Relaxed structures: BaZnAl3

Films of BaZnAl3 with (100) faces were cut to different thicknesses. Each has the bulk's composition, and bare surfaces. The in-plane lattice was held at the bulk's, and all atoms relaxed.

BaZnAl3 (I-4m2), relaxed in PBEsol:
{"group": "I-4m2", "cell": {"a": 4.467, "c": 11.213}, "sites": [["Al", "2d", 0, 0.5, 0.75], ["Al", "4e", 0, 0, 0.38], ["Ba", "2a", 0, 0, 0], ["Zn", "2c", 0, 0.5, 0.25]]}

The (100) surface of BaZnAl3 (I-4m2), 6.7 Å film, relaxed in r2SCAN:
15
Lattice="4.5217 0 0 0 11.3135 0 0 0 17.4614" pbc="T T F"
Ba 2.261 5.68 6.306
Al 2.261 1.409 6.4
Al 0 8.532 6.507
Al 2.261 9.908 6.456
Zn 0 2.697 6.724
Al 2.261 2.87 8.731
Al 0 4.388 8.731
Al 0 7.038 8.731
Zn 2.261 8.495 8.731
Ba 0 11.266 8.731
Zn 0 2.697 10.737
Al 0 8.532 10.954
Al 2.261 9.908 11.005
Al 2.261 1.409 11.061
Ba 2.261 5.68 11.155

The (100) surface of BaZnAl3 (I-4m2), 6.7 Å film, relaxed in PBEsol:
15
Lattice="4.4673 0 0 0 11.2133 0 0 0 17.4614" pbc="T T F"
Ba 2.234 5.636 6.348
Al 2.234 1.383 6.433
Al 0 8.426 6.485
Al 2.234 9.822 6.488
Zn 0 2.683 6.763
Al 2.234 2.857 8.731
Al 0 4.379 8.731
Al 0 7.001 8.731
Zn 2.234 8.424 8.731
Ba 0 11.146 8.731
Zn 0 2.683 10.698
Al 2.234 1.383 11.028
Al 0 8.426 10.976
Al 2.234 9.822 10.974
Ba 2.234 5.636 11.113

The (100) surface of BaZnAl3 (I-4m2), 8.9 Å film, relaxed in r2SCAN:
20
Lattice="4.5217 0 0 0 11.3135 0 0 0 19.692" pbc="T T F"
Ba 2.261 5.687 6.244
Al 2.261 1.384 6.318
Al 2.261 9.93 6.387
Al 0 8.545 6.481
Zn 0 2.689 6.657
Al 2.261 2.791 8.64
Al 0 7.05 8.644
Al 0 4.323 8.664
Zn 2.261 8.528 8.7
Ba 0 11.298 8.726
Al 2.261 1.393 11.049
Zn 0 2.871 10.992
Ba 2.261 5.641 10.966
Al 2.261 9.98 11.028
Al 0 8.448 11.052
Zn 2.261 8.346 13.035
Al 2.261 2.888 13.211
Al 0 4.273 13.305
Ba 0 0.03 13.448
Al 0 7.041 13.374

The (100) surface of BaZnAl3 (I-4m2), 8.9 Å film, relaxed in PBEsol:
20
Lattice="4.4673 0 0 0 11.2133 0 0 0 19.692" pbc="T T F"
Al 2.234 1.382 6.338
Ba 2.234 5.619 6.311
Al 2.234 9.848 6.423
Al 0 8.442 6.508
Zn 0 2.686 6.693
Al 2.234 2.771 8.663
Al 0 4.296 8.704
Al 0 6.978 8.672
Zn 2.234 8.448 8.711
Ba 0 11.201 8.72
Al 2.234 1.372 11.02
Zn 0 2.842 10.981
Ba 2.234 5.594 10.972
Al 0 8.378 11.029
Al 2.234 9.903 10.988
Zn 2.234 8.293 12.999
Al 2.234 2.836 13.184
Al 0 4.242 13.269
Ba 0 0.013 13.381
Al 0 6.988 13.354

The (100) surface of BaZnAl3 (I-4m2), 11.2 Å film, relaxed in r2SCAN:
25
Lattice="4.5217 0 0 0 11.3135 0 0 0 21.9227" pbc="T T F"
Ba 2.261 5.667 6.241
Al 2.261 1.395 6.308
Al 2.261 9.926 6.394
Al 0 8.536 6.475
Zn 0 2.709 6.635
Al 2.261 2.815 8.639
Al 0 7.023 8.633
Al 0 4.324 8.662
Zn 2.261 8.504 8.69
Ba 0 11.305 8.684
Al 2.261 1.416 10.961
Zn 0 2.866 10.961
Ba 2.261 5.646 10.961
Al 0 8.462 10.961
Al 2.261 9.934 10.961
Zn 2.261 8.504 13.233
Ba 0 11.305 13.239
Al 2.261 2.815 13.283
Al 0 4.324 13.261
Al 0 7.023 13.29
Zn 0 2.709 15.288
Al 0 8.536 15.448
Al 2.261 9.926 15.529
Al 2.261 1.395 15.615
Ba 2.261 5.667 15.682

The (100) surface of BaZnAl3 (I-4m2), 11.2 Å film, relaxed in PBEsol:
25
Lattice="4.4673 0 0 0 11.2133 0 0 0 21.9227" pbc="T T F"
Al 2.234 1.389 6.347
Ba 2.234 5.602 6.323
Al 2.234 9.845 6.445
Al 0 8.437 6.508
Zn 0 2.702 6.683
Al 2.234 2.788 8.675
Al 0 4.294 8.71
Al 0 6.959 8.669
Zn 2.234 8.43 8.716
Ba 0 11.202 8.697
Al 2.234 1.382 10.961
Zn 0 2.826 10.961
Ba 2.234 5.606 10.961
Al 0 8.401 10.961
Al 2.234 9.868 10.961
Al 2.234 2.788 13.248
Al 0 4.294 13.212
Zn 2.234 8.43 13.206
Ba 0 11.202 13.226
Al 0 6.959 13.254
Zn 0 2.702 15.239
Al 0 8.437 15.414
Al 2.234 9.845 15.477
Al 2.234 1.389 15.576
Ba 2.234 5.602 15.599

The (100) surface of BaZnAl3 (I-4m2), 13.4 Å film, relaxed in r2SCAN:
30
Lattice="4.5217 0 0 0 11.3135 0 0 0 24.1534" pbc="T T F"
Ba 2.261 5.654 6.207
Al 2.261 1.411 6.294
Al 0 8.547 6.438
Al 2.261 9.929 6.378
Zn 0 2.706 6.598
Al 2.261 2.808 8.631
Al 0 4.32 8.629
Al 0 7.024 8.587
Zn 2.261 8.502 8.672
Ba 0 11.306 8.672
Zn 0 2.837 10.921
Ba 2.261 5.654 10.927
Al 0 8.475 10.919
Al 2.261 9.934 10.942
Al 2.261 1.401 10.953
Al 2.261 2.818 13.234
Al 0 4.277 13.212
Al 0 7.058 13.2
Zn 2.261 8.493 13.232
Ba 0 11.311 13.226
Zn 0 2.845 15.481
Ba 2.261 5.65 15.482
Al 0 8.465 15.522
Al 2.261 9.977 15.524
Al 2.261 1.367 15.566
Zn 2.261 8.363 17.555
Al 2.261 2.891 17.716
Al 0 4.272 17.775
Al 0 7.067 17.86
Ba 0 11.311 17.946

The (100) surface of BaZnAl3 (I-4m2), 13.4 Å film, relaxed in PBEsol:
30
Lattice="4.4673 0 0 0 11.2133 0 0 0 24.1534" pbc="T T F"
Al 2.234 1.4 6.339
Ba 2.234 5.595 6.299
Al 2.234 9.846 6.442
Al 0 8.446 6.48
Zn 0 2.701 6.657
Al 0 6.96 8.639
Al 2.234 2.781 8.673
Al 0 4.291 8.69
Zn 2.234 8.428 8.713
Ba 0 11.202 8.699
Zn 0 2.811 10.941
Ba 2.234 5.606 10.942
Al 0 8.402 10.937
Al 2.234 1.375 10.961
Al 2.234 9.862 10.953
Ba 0 0 13.212
Al 2.234 2.796 13.217
Al 0 4.256 13.201
Al 0 6.981 13.192
Zn 2.234 8.417 13.212
Zn 0 2.821 15.441
Al 2.234 1.354 15.515
Ba 2.234 5.596 15.455
Al 0 8.387 15.48
Al 2.234 9.898 15.463
Zn 2.234 8.308 17.497
Al 2.234 2.84 17.673
Al 0 4.239 17.711
Al 0 7.007 17.815
Ba 0 11.202 17.854
